Relaxed structures: Sc3InGa2N6

The Sc and In atoms of Sc3InGa2N6 were arranged in different patterns on the sites that they share. All patterns used one cell of 24 atoms with 8 of these sites, and the atoms and the lattice relaxed.

Sc3InGa2N6 (C2/m), C2/m order with 53% unlike pairs, relaxed in r2SCAN (VASP):
{"group": "C2/m", "cell": {"a": 5.406, "b": 9.514, "c": 5.442, "beta": 108.97}, "sites": [["Ga", "4h", 0, 0.1678, 0.5], ["In", "2a", 0, 0, 0], ["N", "4i", 0.2451, 0, 0.7398], ["N", "8j", 0.2472, 0.3267, 0.7394], ["Sc", "2d", 0, 0.5, 0.5], ["Sc", "4g", 0, 0.3315, 0]]}

Sc3InGa2N6 (C2/m), C2/m order with 53% unlike pairs, relaxed in PBEsol (VASP):
{"group": "C2/m", "cell": {"a": 5.374, "b": 9.481, "c": 5.418, "beta": 108.89}, "sites": [["Ga", "4h", 0, 0.1681, 0.5], ["In", "2a", 0, 0, 0], ["N", "4i", 0.247, 0, 0.7402], ["N", "8j", 0.2466, 0.3267, 0.7399], ["Sc", "2d", 0, 0.5, 0.5], ["Sc", "4g", 0, 0.3317, 0]]}

Sc3InGa2N6 (C2/m), C2/m order with 40% unlike pairs, relaxed in r2SCAN (VASP):
{"group": "C2/m", "cell": {"a": 5.495, "b": 9.522, "c": 5.369, "beta": 109.93}, "sites": [["Ga", "4h", 0, 0.1666, 0.5], ["In", "2d", 0, 0.5, 0.5], ["N", "4i", 0.2365, 0, 0.7471], ["N", "8j", 0.2449, 0.173, 0.2543], ["Sc", "2a", 0, 0, 0], ["Sc", "4g", 0, 0.3321, 0]]}

Sc3InGa2N6 (C2/m), C2/m order with 40% unlike pairs, relaxed in PBEsol (VASP):
{"group": "C2/m", "cell": {"a": 5.477, "b": 9.488, "c": 5.335, "beta": 110.01}, "sites": [["Ga", "4h", 0, 0.1668, 0.5], ["In", "2d", 0, 0.5, 0.5], ["N", "4i", 0.2369, 0, 0.7487], ["N", "8j", 0.2443, 0.1731, 0.2528], ["Sc", "2a", 0, 0, 0], ["Sc", "4g", 0, 0.3324, 0]]}

Sc3InGa2N6 (C2/c), relaxed in PBEsol (VASP):
{"group": "C2/c", "cell": {"a": 10.399, "b": 9.333, "c": 5.46, "beta": 99.83}, "sites": [["Ga", "8f", 0.2461, 0.0843, 0.9895], ["In", "4e", 0, 0.4158, 0.25], ["N", "8f", 0.1226, 0.085, 0.6231], ["N", "8f", 0.131, 0.2474, 0.1173], ["N", "8f", 0.1364, 0.4218, 0.6372], ["Sc", "4d", 0.25, 0.25, 0.5], ["Sc", "4e", 0, 0.0824, 0.25], ["Sc", "4e", 0, 0.2526, 0.75]]}
